Relaxed structures: Zr2NbMoS8

In Zr2NbMoS8, every Mo atom was replaced by W, Re or Pt. Each began in the structure of Zr2NbMoS8, and the atoms and the lattice relaxed within its symmetry.

Zr2NbMoS8 (Imm2), relaxed in rVV10:
{"group": "Imm2", "cell": {"a": 3.454, "b": 24.485, "c": 5.982}, "sites": [["Mo", "2b", 0, 0.5, 0.3339], ["Nb", "2a", 0, 0, 0.3271], ["S", "4d", 0, 0.0613, 0.6702], ["S", "4d", 0, 0.1818, 0.3467], ["S", "4d", 0, 0.3141, 0.3245], ["S", "4d", 0, 0.4376, 0.6591], ["Zr", "4d", 0, 0.2571, 0.669]]}

Zr2NbMoS8 (Imm2), relaxed in r2SCAN+D3(BJ)-ATM:
{"group": "Imm2", "cell": {"a": 3.415, "b": 24.696, "c": 5.918}, "sites": [["Mo", "2b", 0, 0.5, 0.3343], ["Nb", "2a", 0, 0, 0.3269], ["S", "4d", 0, 0.0599, 0.6709], ["S", "4d", 0, 0.1837, 0.3435], ["S", "4d", 0, 0.3134, 0.3272], ["S", "4d", 0, 0.4389, 0.6591], ["Zr", "4d", 0, 0.2551, 0.6687]]}

Zr2NbMoS8 (Imm2), relaxed in HSE06+D3(BJ):
{"group": "Imm2", "cell": {"a": 3.358, "b": 23.647, "c": 5.82}, "sites": [["Mo", "2b", 0, 0.5, 0.6651], ["Nb", "2a", 0, 0, 0.6739], ["S", "4d", 0, 0.0622, 0.3282], ["S", "4d", 0, 0.181, 0.6563], ["S", "4d", 0, 0.3163, 0.6734], ["S", "4d", 0, 0.4365, 0.341], ["Zr", "4d", 0, 0.2549, 0.3316]]}

Zr2NbWS8 (Imm2), relaxed in rVV10:
{"group": "Imm2", "cell": {"a": 3.446, "b": 24.606, "c": 5.974}, "sites": [["Nb", "2a", 0, 0, 0.3264], ["S", "4d", 0, 0.0612, 0.6721], ["S", "4d", 0, 0.182, 0.3466], ["S", "4d", 0, 0.3138, 0.3239], ["S", "4d", 0, 0.4376, 0.6578], ["W", "2b", 0, 0.5, 0.3353], ["Zr", "4d", 0, 0.2572, 0.6687]]}

Zr2NbWS8 (Imm2), relaxed in HSE06+D3(BJ):
{"group": "Imm2", "cell": {"a": 3.355, "b": 23.695, "c": 5.818}, "sites": [["Nb", "2a", 0, 0, 0.6744], ["S", "4d", 0, 0.0623, 0.3276], ["S", "4d", 0, 0.1811, 0.6567], ["S", "4d", 0, 0.3162, 0.6736], ["S", "4d", 0, 0.4363, 0.3412], ["W", "2b", 0, 0.5, 0.6637], ["Zr", "4d", 0, 0.2549, 0.3319]]}

Zr2NbReS8 (Imm2), relaxed in rVV10:
{"group": "Imm2", "cell": {"a": 3.421, "b": 24.661, "c": 5.922}, "sites": [["Nb", "2a", 0, 0, 0.3335], ["Re", "2b", 0, 0.5, 0.3368], ["S", "4d", 0, 0.0612, 0.6761], ["S", "4d", 0, 0.1819, 0.3432], ["S", "4d", 0, 0.3142, 0.3219], ["S", "4d", 0, 0.4372, 0.6576], ["Zr", "4d", 0, 0.2564, 0.666]]}

Zr2NbReS8 (Imm2), relaxed in HSE06+D3(BJ):
{"group": "Imm2", "cell": {"a": 3.322, "b": 23.79, "c": 5.763}, "sites": [["Nb", "2a", 0, 0, 0.3346], ["Re", "2b", 0, 0.5, 0.3366], ["S", "4d", 0, 0.0623, 0.6763], ["S", "4d", 0, 0.1807, 0.3425], ["S", "4d", 0, 0.3162, 0.3228], ["S", "4d", 0, 0.436, 0.6574], ["Zr", "4d", 0, 0.2552, 0.6654]]}

Zr2NbPtS8 (Imm2), unstable to distortion according to a learned potential, relaxed in rVV10:
{"group": "Imm2", "cell": {"a": 3.567, "b": 23.19, "c": 6.216}, "sites": [["Nb", "2a", 0, 0, 0.5327], ["Pt", "2b", 0, 0.5, 0.393], ["S", "4d", 0, 0.0679, 0.8391], ["S", "4d", 0, 0.1806, 0.1796], ["S", "4d", 0, 0.3171, 0.1615], ["S", "4d", 0, 0.4406, 0.8532], ["Zr", "4d", 0, 0.2547, 0.5038]]}

Zr2NbPtS8 (Imm2), unstable to distortion according to a learned potential, relaxed in r2SCAN+D3(BJ)-ATM:
{"group": "Imm2", "cell": {"a": 3.521, "b": 23.38, "c": 6.168}, "sites": [["Nb", "2a", 0, 0, 0.4727], ["Pt", "2b", 0, 0.5, 0.616], ["S", "4d", 0, 0.0662, 0.166], ["S", "4d", 0, 0.1818, 0.815], ["S", "4d", 0, 0.3158, 0.8313], ["S", "4d", 0, 0.4423, 0.1528], ["Zr", "4d", 0, 0.2542, 0.4906]]}

Zr2NbPtS8 (Imm2), unstable to distortion according to a learned potential, relaxed in HSE06+D3(BJ):
{"group": "Imm2", "cell": {"a": 3.488, "b": 22.23, "c": 6.038}, "sites": [["Nb", "2a", 0, 0, 0.4679], ["Pt", "2b", 0, 0.5, 0.6048], ["S", "4d", 0, 0.069, 0.1611], ["S", "4d", 0, 0.1786, 0.8172], ["S", "4d", 0, 0.3191, 0.84], ["S", "4d", 0, 0.4403, 0.1512], ["Zr", "4d", 0, 0.2546, 0.4941]]}
